Relaxed structures: Mg4CuPt23Ga4

A second Cu atom was put on Pt sites at different distances from the first, in Cu-doped MgPt6Ga. All runs used one cell of 32 atoms, in which the atoms and the lattice relaxed.

Mg4CuPt23Ga4 (I4/mmm), relaxed in r2SCAN:
{"group": "I4/mmm", "cell": {"a": 7.847, "c": 15.55}, "sites": [["Cu", "2b", 0, 0, 0.5], ["Ga", "8f", 0.25, 0.25, 0.25], ["Mg", "8h", 0.2492, 0.2492, 0], ["Pt", "2a", 0, 0, 0], ["Pt", "4c", 0, 0.5, 0], ["Pt", "4d", 0, 0.5, 0.25], ["Pt", "4e", 0, 0, 0.2511], ["Pt", "16n", 0, 0.2475, 0.3755], ["Pt", "16n", 0, 0.2505, 0.1268]]}

Mg4CuPt23Ga4 (I4/mmm), relaxed in PBEsol:
{"group": "I4/mmm", "cell": {"a": 7.812, "c": 15.48}, "sites": [["Cu", "2a", 0, 0, 0], ["Ga", "8f", 0.25, 0.25, 0.25], ["Mg", "8h", 0.2498, 0.2498, 0.5], ["Pt", "2b", 0, 0, 0.5], ["Pt", "4c", 0, 0.5, 0], ["Pt", "4d", 0, 0.5, 0.25], ["Pt", "4e", 0, 0, 0.249], ["Pt", "16n", 0, 0.2478, 0.1248], ["Pt", "16n", 0, 0.2504, 0.3733]]}

Mg2CuPt11Ga2 (Cm), close pair, relaxed in r2SCAN:
{"group": "Cm", "cell": {"a": 17.399, "b": 7.841, "c": 7.802, "beta": 116.55}, "sites": [["Cu", "2a", 0.1268, 0.5, 0.8773], ["Cu", "2a", 0.2494, 0.5, 0.2485], ["Ga", "4b", 0.0005, 0.2504, 0.2503], ["Ga", "4b", 0.4996, 0.251, 0.7503], ["Mg", "4b", 0.2491, 0.2513, 0.5001], ["Mg", "4b", 0.2509, 0.2475, 0.9993], ["Pt", "2a", 0.0008, 0.5, 0.5116], ["Pt", "2a", 0.0011, 0, 0.0047], ["Pt", "2a", 0.0024, 0.5, 0.9927], ["Pt", "2a", 0.1226, 0.5, 0.3705], ["Pt", "2a", 0.1236, 0, 0.874], ["Pt", "2a", 0.1238, 0, 0.3733], ["Pt", "2a", 0.2482, 0.5, 0.7506], ["Pt", "2a", 0.2494, 0, 0.7491], ["Pt", "2a", 0.2496, 0, 0.2493], ["Pt", "2a", 0.3724, 0.5, 0.1252], ["Pt", "2a", 0.3742, 0, 0.6243], ["Pt", "2a", 0.3763, 0.5, 0.6246], ["Pt", "2a", 0.378, 0, 0.1283], ["Pt", "2a", 0.4993, 0.5, 0.4961], ["Pt", "4b", 0.1227, 0.2537, 0.6288], ["Pt", "4b", 0.1264, 0.2574, 0.1191], ["Pt", "4b", 0.3746, 0.2521, 0.3743], ["Pt", "4b", 0.3772, 0.2507, 0.8779]]}

Mg2CuPt11Ga2 (Cm), close pair, relaxed in PBEsol:
{"group": "Cm", "cell": {"a": 17.321, "b": 7.806, "c": 7.768, "beta": 116.55}, "sites": [["Cu", "2a", 0.1263, 0.5, 0.8768], ["Cu", "2a", 0.2495, 0.5, 0.2488], ["Ga", "4b", 0.0003, 0.2504, 0.2502], ["Ga", "4b", 0.4999, 0.2505, 0.7504], ["Mg", "4b", 0.2492, 0.2514, 0.4996], ["Mg", "4b", 0.2506, 0.249, 0.9997], ["Pt", "2a", 0.0008, 0.5, 0.51], ["Pt", "2a", 0.001, 0, 0.0037], ["Pt", "2a", 0.0022, 0.5, 0.9936], ["Pt", "2a", 0.1227, 0.5, 0.3709], ["Pt", "2a", 0.1238, 0, 0.874], ["Pt", "2a", 0.1238, 0, 0.3735], ["Pt", "2a", 0.2483, 0.5, 0.7505], ["Pt", "2a", 0.2496, 0, 0.7496], ["Pt", "2a", 0.2497, 0, 0.2491], ["Pt", "2a", 0.3732, 0.5, 0.1257], ["Pt", "2a", 0.3745, 0, 0.6245], ["Pt", "2a", 0.3762, 0.5, 0.6248], ["Pt", "2a", 0.3776, 0, 0.1277], ["Pt", "2a", 0.4993, 0.5, 0.4972], ["Pt", "4b", 0.1229, 0.2532, 0.6281], ["Pt", "4b", 0.1259, 0.2566, 0.1197], ["Pt", "4b", 0.3749, 0.2519, 0.3745], ["Pt", "4b", 0.377, 0.2506, 0.8776]]}

Mg2CuPt11Ga2 (I4mm), middle pair, relaxed in r2SCAN:
{"group": "I4mm", "cell": {"a": 7.863, "c": 15.39}, "sites": [["Cu", "2a", 0, 0, 0.2514], ["Cu", "2a", 0, 0, 0.4992], ["Ga", "8c", 0.2492, 0.2492, 0.0001], ["Mg", "8c", 0.2491, 0.2491, 0.75], ["Pt", "2a", 0, 0, 0.0011], ["Pt", "2a", 0, 0, 0.7483], ["Pt", "4b", 0, 0.5, 0.2501], ["Pt", "4b", 0, 0.5, 0.4998], ["Pt", "8d", 0, 0.2442, 0.3779], ["Pt", "8d", 0, 0.2474, 0.6198], ["Pt", "8d", 0, 0.248, 0.1259], ["Pt", "8d", 0, 0.2507, 0.8765]]}

Mg2CuPt11Ga2 (I4mm), middle pair, relaxed in PBEsol:
{"group": "I4mm", "cell": {"a": 7.825, "c": 15.333}, "sites": [["Cu", "2a", 0, 0, 0.2513], ["Cu", "2a", 0, 0, 0.4993], ["Ga", "8c", 0.2495, 0.2495, 0], ["Mg", "8c", 0.2497, 0.2497, 0.75], ["Pt", "2a", 0, 0, 0.0009], ["Pt", "2a", 0, 0, 0.7484], ["Pt", "4b", 0, 0.5, 0.2501], ["Pt", "4b", 0, 0.5, 0.4998], ["Pt", "8d", 0, 0.2446, 0.3779], ["Pt", "8d", 0, 0.2475, 0.6202], ["Pt", "8d", 0, 0.2482, 0.1255], ["Pt", "8d", 0, 0.2505, 0.8764]]}

Mg2CuPt11Ga2 (Cm), far pair, relaxed in r2SCAN:
{"group": "Cm", "cell": {"a": 17.379, "b": 7.867, "c": 7.784, "beta": 116.54}, "sites": [["Cu", "2a", 0.1271, 0, 0.3775], ["Cu", "2a", 0.2497, 0.5, 0.2507], ["Ga", "4b", 0, 0.2516, 0.2504], ["Ga", "4b", 0.4997, 0.2518, 0.7496], ["Mg", "4b", 0.2492, 0.2457, 0.998], ["Mg", "4b", 0.2506, 0.2512, 0.5008], ["Pt", "2a", 0.0003, 0, 0.4866], ["Pt", "2a", 0.0013, 0.5, 0.5092], ["Pt", "2a", 0.0014, 0.5, 0.9955], ["Pt", "2a", 0.002, 0, 0.0198], ["Pt", "2a", 0.1195, 0, 0.8699], ["Pt", "2a", 0.1252, 0.5, 0.3721], ["Pt", "2a", 0.1279, 0.5, 0.8813], ["Pt", "2a", 0.2481, 0, 0.2499], ["Pt", "2a", 0.2487, 0, 0.7468], ["Pt", "2a", 0.2495, 0.5, 0.7474], ["Pt", "2a", 0.3698, 0.5, 0.1231], ["Pt", "2a", 0.3741, 0, 0.6235], ["Pt", "2a", 0.3765, 0.5, 0.6233], ["Pt", "2a", 0.3801, 0, 0.1314], ["Pt", "4b", 0.1229, 0.2473, 0.617], ["Pt", "4b", 0.1245, 0.2494, 0.1285], ["Pt", "4b", 0.375, 0.2521, 0.3749], ["Pt", "4b", 0.3773, 0.2513, 0.8769]]}

Mg2CuPt11Ga2 (Cm), far pair, relaxed in PBEsol:
{"group": "Cm", "cell": {"a": 17.299, "b": 7.831, "c": 7.749, "beta": 116.53}, "sites": [["Cu", "2a", 0.1268, 0, 0.377], ["Cu", "2a", 0.2498, 0.5, 0.2509], ["Ga", "4b", 0.0001, 0.251, 0.2504], ["Ga", "4b", 0.4998, 0.2515, 0.7497], ["Mg", "4b", 0.2493, 0.247, 0.9987], ["Mg", "4b", 0.2504, 0.251, 0.5001], ["Pt", "2a", 0.0004, 0, 0.4885], ["Pt", "2a", 0.001, 0.5, 0.5065], ["Pt", "2a", 0.0011, 0.5, 0.997], ["Pt", "2a", 0.0018, 0, 0.0168], ["Pt", "2a", 0.1202, 0, 0.8705], ["Pt", "2a", 0.1252, 0.5, 0.3724], ["Pt", "2a", 0.127, 0.5, 0.88], ["Pt", "2a", 0.2482, 0, 0.25], ["Pt", "2a", 0.2488, 0, 0.7471], ["Pt", "2a", 0.2496, 0.5, 0.7478], ["Pt", "2a", 0.371, 0.5, 0.1239], ["Pt", "2a", 0.3747, 0, 0.6242], ["Pt", "2a", 0.3766, 0.5, 0.6237], ["Pt", "2a", 0.3791, 0, 0.1301], ["Pt", "4b", 0.123, 0.2476, 0.6179], ["Pt", "4b", 0.1243, 0.2495, 0.1279], ["Pt", "4b", 0.3753, 0.2519, 0.3752], ["Pt", "4b", 0.3771, 0.2511, 0.8767]]}
